Computed properties of MgYZn2In (I-4m2)

MgYZn2In was derived from MgLaZn2In (I-4m2) by replacing La by Y.

Structure relaxed by r2SCAN in our DFT code. Relaxed separately: the hybrid HSE06 (our DFT code), PBEsol (our DFT code) and the machine-learned potential PET-OMat-S.

Computing times, on virtual CPUs of a shared AMD EPYC server
Method | k-points | One run
r2SCAN (our DFT code) | 10×10×10 | 63 s on 1 CPU
r2SCAN (GPAW) | 10×10×10 | not given
PBEsol (our DFT code) | 10×10×10 | 40 s on 1 CPU
r2SCAN+SOC (our DFT code) | 10×10×10 | 1.9 min on 1 CPU
OFR2 (VASP) | 10×10×10 | not given
HSE06 (our DFT code) | 8×8×8 | 51 s on 6 CPUs
PET-OMat-S | n/a | under 1 s on 1 CPU
One run is the wall time to compute the 5-atom cell from scratch, at fixed geometry with those k-points, plus any analysis of its bands, orbitals and charges, which differs between methods.

HSE06 tends to make a metal's bands too wide and its moments too large, so a GGA is often nearer to measurement. The density of states is a broadened average over interpolated bands, and can be 20% or more from the value at the Fermi level itself.

Property | r2SCAN | HSE06 | PBEsol | PET-OMat-S
Formation energy (eV/atom) | −0.373 | −0.340 | −0.319 | −0.302
Volume per atom (Å³) | 20.80 | 21.23 | 20.33 | 21.28
Bulk modulus (GPa) | n/a | 63 | 69 | 59
Density of states at E_F (states/eV per atom) | 0.42 | 0.43 | 0.48 | n/a
Shear modulus (GPa) | n/a | n/a | 33 | 17
Debye temperature from elasticity (K) | n/a | n/a | 291 | 208
Highest phonon at Γ (cm⁻¹) | 260 | 255 | 264 | 252

It has no band gap in r2SCAN. It has none in HSE06 either.

At 0 K, r2SCAN finds no imaginary vibration at the zone centre.

The crystal is tetragonal (I-4m2). Its primitive cell in JSON:
{"lattice_angstrom": [[2.1343, 2.1343, 5.7081], [2.1343, -2.1343, 5.7081], [4.2685, 0.0, 0.0]], "species": ["Mg", "Zn", "Zn", "In", "Y"], "fractional": [[0.25, 0.25, 0.25], [0.3971, 0.3971, 0.6029], [0.6029, 0.6029, 0.3971], [0.75, 0.75, 0.75], [0.0, 0.0, 0.0]]}